Relaxed structures: CsLiTeO4

Films of CsLiTeO4 with (100) faces were cut to different thicknesses. Each has the bulk's composition, and bare surfaces. Indices refer to the conventional cell of the ordered crystal (I-4). The in-plane lattice was held at the bulk's, and all atoms relaxed.

The (100) surface of CsLiTeO4 (I-4), 6.0 Å film, relaxed in PBE (VASP):
14
Lattice="6.0339 0 0 0 8.2102 0 0 0 18.8212" pbc="T T F"
O 2.64 6.824 7.126
Cs 2.663 3.98 7.426
O 4.057 1.263 7.568
Te 2.861 0.035 8.25
Li 5.694 1.8 8.27
O 1.293 0.97 8.542
O 5.598 3.601 8.894
O 3.453 7.706 9.928
O 1.724 5.075 10.279
Te 0.156 4.14 10.571
Li 3.357 5.906 10.552
O 4.993 5.368 11.254
Cs 0.354 8.085 11.396
O 0.377 2.718 11.696
